Relaxed structures: AgBC4N4

In AgBC4N4, one Ag atom in 4 was replaced by Ti, Mo or Te. All runs used one cell of 40 atoms, in which the atoms and the lattice relaxed.

Ti substituting for Ag in AgBC4N4 (P-43m), 1 in 4, spin-polarized, relaxed in r2SCAN:
{"group": "I-43m", "cell": {"a": 11.375}, "sites": [["Ag", "6b", 0, 0, 0.5], ["B", "8c", 0.2427, 0.2427, 0.2427], ["C", "8c", 0.1627, 0.1627, 0.1627], ["C", "24g", 0.1639, 0.3241, 0.3241], ["N", "8c", 0.1035, 0.1035, 0.1035], ["N", "24g", 0.1082, 0.3838, 0.3838], ["Ti", "2a", 0, 0, 0]]}

Ti substituting for Ag in AgBC4N4 (P-43m), 1 in 4, spin-polarized, relaxed in PBEsol (doubtful):
{"group": "I-43m", "cell": {"a": 11.267}, "sites": [["Ag", "6b", 0, 0, 0.5], ["B", "8c", 0.2426, 0.2426, 0.2426], ["C", "8c", 0.1621, 0.1621, 0.1621], ["C", "24g", 0.1635, 0.3248, 0.3248], ["N", "8c", 0.1018, 0.1018, 0.1018], ["N", "24g", 0.1074, 0.3858, 0.3858], ["Ti", "2a", 0, 0, 0]]}

Ti substituting for Ag in AgBC4N4 (P-43m), 1 in 4, spin-polarized, relaxed in r2SCAN+rVV10:
{"group": "I-43m", "cell": {"a": 11.326}, "sites": [["Ag", "6b", 0, 0, 0.5], ["B", "8c", 0.2431, 0.2431, 0.2431], ["C", "8c", 0.1629, 0.1629, 0.1629], ["C", "24g", 0.1641, 0.3247, 0.3247], ["N", "8c", 0.1035, 0.1035, 0.1035], ["N", "24g", 0.108, 0.3846, 0.3846], ["Ti", "2a", 0, 0, 0]]}

Mo substituting for Ag in AgBC4N4 (P-43m), 1 in 4, spin-polarized, relaxed in r2SCAN:
{"group": "I-43m", "cell": {"a": 11.336}, "sites": [["Ag", "6b", 0, 0, 0.5], ["B", "8c", 0.2405, 0.2405, 0.2405], ["C", "8c", 0.1605, 0.1605, 0.1605], ["C", "24g", 0.1622, 0.3226, 0.3226], ["Mo", "2a", 0, 0, 0], ["N", "8c", 0.1008, 0.1008, 0.1008], ["N", "24g", 0.1075, 0.3831, 0.3831]]}

Mo substituting for Ag in AgBC4N4 (P-43m), 1 in 4, spin-polarized, relaxed in PBEsol:
{"group": "I-43m", "cell": {"a": 11.248}, "sites": [["Ag", "6b", 0, 0, 0.5], ["B", "8c", 0.2415, 0.2415, 0.2415], ["C", "8c", 0.161, 0.161, 0.161], ["C", "24g", 0.1627, 0.3241, 0.3241], ["Mo", "2a", 0, 0, 0], ["N", "8c", 0.1004, 0.1004, 0.1004], ["N", "24g", 0.107, 0.3854, 0.3854]]}

Mo substituting for Ag in AgBC4N4 (P-43m), 1 in 4, spin-polarized, relaxed in r2SCAN+rVV10:
{"group": "I-43m", "cell": {"a": 11.291}, "sites": [["Ag", "6b", 0, 0, 0.5], ["B", "8c", 0.241, 0.241, 0.241], ["C", "8c", 0.1608, 0.1608, 0.1608], ["C", "24g", 0.1624, 0.3232, 0.3232], ["Mo", "2a", 0, 0, 0], ["N", "8c", 0.1009, 0.1009, 0.1009], ["N", "24g", 0.1075, 0.3839, 0.3839]]}

Te substituting for Ag in AgBC4N4 (P-43m), 1 in 4, spin-polarized, relaxed in r2SCAN:
40
Lattice="-5.5712 -5.7888 -6.2243 5.5569 -5.7508 6.2087 -5.1891 -5.7752 5.8195" pbc="T T T"
C -3.524 -3.785 -3.44
B -2.49 -2.847 -2.685
C -4.056 -7.863 -2.3
C -2.023 -9.42 -2.185
N -4.717 -7.186 -1.644
Ag -5.513 -11.403 -0.158
Te -0.012 -10.433 0.245
N -4.126 -4.504 0.881
N -6.827 -12.753 1.066
N -4.364 -10.034 1.16
N -1.117 -7.112 1.226
N -0.382 -1.939 1.276
C -3.402 -3.973 1.603
C -1.275 -2.461 1.787
C -3.706 -9.422 1.879
C -1.832 -7.681 1.928
C -7.012 -7.708 2.025
N 1.311 -10.173 2.135
C 1.85 -4.04 2.168
B -2.416 -3.21 2.586
B -2.848 -8.494 2.84
B 2.529 -2.921 3.051
C -3.243 -13.715 3.461
C -3.846 -7.497 3.556
C -1.696 -4.207 3.592
C -6.649 -9.535 3.909
C -2.039 -9.37 3.889
N -4.635 -6.788 4.009
N -3.801 -12.993 4.163
N -6.483 -15.702 4.369
N -1.114 -4.842 4.355
N -5.951 -10.239 4.493
C 2.285 -7.668 4.534
N -1.436 -10.005 4.638
N 1.7 -6.973 5.24
Ag -4.821 -11.799 5.712
Ag -0.171 -11.331 5.884
N -3.753 -10.654 7.317
N -1.06 -12.764 7.406
C -1.853 -7.702 7.942

Te substituting for Ag in AgBC4N4 (P-43m), 1 in 4, spin-polarized, relaxed in PBEsol:
40
Lattice="-5.7381 -5.8155 -6.0538 5.606 -5.7183 6.0888 -5.4403 -5.8504 5.7909" pbc="T T T"
C -4.031 -7.786 -2.226
N -4.575 -7.072 -1.494
Ag -5.707 -11.543 -0.011
Ag -0.082 -5.925 0.041
N -4.26 -4.497 1.123
N -4.461 -10.363 1.312
N -1.33 -7.213 1.28
N 1.121 -4.661 1.365
N -0.692 -1.749 1.54
C -3.583 -3.93 1.873
C -3.773 -9.721 1.988
C -1.988 -7.868 1.975
C -7.191 -7.703 2.011
C 1.693 -3.875 1.993
C -8.969 -9.516 2.054
C -1.563 -2.302 2.072
B -2.913 -8.757 2.906
B -2.662 -3.11 2.868
B 2.56 -2.878 2.853
B -8.027 -8.64 2.971
C -3.938 -7.824 3.672
C -3.683 -13.66 3.767
C -7.157 -9.612 3.856
C -2.014 -9.579 3.921
C -1.882 -4.055 3.873
C 2.111 -7.615 4.201
N -4.751 -7.158 4.165
N -4.308 -12.946 4.432
N -6.6 -10.369 4.532
N -1.232 -4.657 4.619
N -1.343 -10.165 4.661
N 1.427 -6.962 4.868
Te -5.388 -16.359 5.737
Ag -0.019 -11.36 5.925
N -1.344 -7.067 7.105
N -4.049 -15.836 7.426
N -1.065 -12.708 7.351
C -2.014 -7.78 7.723
C -1.877 -9.59 9.512
N -1.12 -10.195 10.151

Te substituting for Ag in AgBC4N4 (P-43m), 1 in 4, spin-polarized, relaxed in r2SCAN+rVV10:
40
Lattice="-5.2825 -5.5847 -6.2023 5.4538 -5.6873 6.1508 -4.8639 -5.5399 5.7191" pbc="T T T"
N -4.115 -4.505 -3.645
C -3.38 -3.822 -3.077
B -2.851 -8.482 -3.004
B -2.305 -2.818 -2.487
C -4.006 -7.71 -2.254
C -1.864 -9.086 -1.924
N -4.81 -7.092 -1.71
N -1.15 -9.518 -1.13
Ag -5.154 -11.056 -0.307
Te 0.036 -10.201 0.506
N -3.89 -4.436 0.561
N -4.149 -9.527 0.957
N -0.921 -6.802 1.007
N -6.338 -12.282 1.125
N -0.08 -1.939 1.053
C -3.151 -3.943 1.296
C -0.978 -2.491 1.524
C -3.538 -8.928 1.727
C -6.919 -13.008 1.801
C -1.642 -7.281 1.769
C -6.67 -7.496 1.999
C 1.913 -4.074 2.285
B -2.143 -3.235 2.294
B -2.695 -8.008 2.705
C -2.729 -13.459 3.163
C -1.469 -4.266 3.295
C -3.666 -6.955 3.374
C -1.945 -8.892 3.788
N -4.428 -6.203 3.804
N -3.211 -12.728 3.911
C -6.012 -9.198 3.898
N -0.935 -4.921 4.078
N -5.19 -9.847 4.379
N -1.393 -9.555 4.552
C 2.473 -7.519 4.696
N 1.956 -6.767 5.4
Ag -4.03 -11.51 5.487
Ag -0.289 -11.057 5.68
N -0.939 -12.524 7.249
N -3.252 -10.46 7.284
